Hf2WTi2C5 (R3m)

The starting structure is that of WTi4C5 (R-3m), with 1/2 of the Ti replaced by Hf in one ordered arrangement.

The geometry is from PBEsol (VASP, 520 eV cutoff) under symmetry constraints. Values from the machine-learned potential PET-OMAD-S and r2SCAN+rVV10 (VASP) follow a separate relaxation.

Computing times, on virtual CPUs of a shared server
Method | k-points | One run
PBEsol (VASP) | 10×10×10 | 2.9 min on 2 CPUs
r2SCAN+rVV10 (VASP) | 10×10×10 | 2.3 min on 16 CPUs
PET-OMAD-S | n/a | under 1 s on 1 CPU
One run is the wall time to compute the 10-atom cell from scratch, at fixed geometry with those k-points, plus any analysis of its bands, orbitals and charges, which differs between methods.

The density of states is a broadened average over interpolated bands, and can be 20% or more from the value at the Fermi level itself. The formation energy's elemental references include diamond-cubic C.

Property | Method and value
Formation energy (eV/atom) | PBEsol gives −0.769, PET-OMAD-S gives −0.771, r2SCAN+rVV10 gives −0.870
Bulk modulus (GPa) | PET-OMAD-S gives 263
Density of states within 0.4 eV of E_F (states/eV per atom) | PBEsol gives 0.24, r2SCAN+rVV10 gives 0.21

At 0 K, PET-OMAD-S finds it unstable, with imaginary vibration in a supercell of 40 atoms (down to 70i cm⁻¹).

The crystal is trigonal (R3m). Its primitive cell in POSCAR format:
Hf2WTi2C5
1.0
1.5659 2.7123 0
-1.5659 2.7123 0
0 -1.8082 12.791
C Ti Hf W
5 2 2 1
Direct
0.4029 0.4029 0.2086
0.6012 0.6012 0.8037
0.9986 0.9986 0.9958
0.8 0.8 0.3999
0.197 0.197 0.591
0.3003 0.3003 0.9009
0.1012 0.1012 0.3036
0.9 0.9 0.6999
0.7006 0.7006 0.1019
0.4983 0.4983 0.4948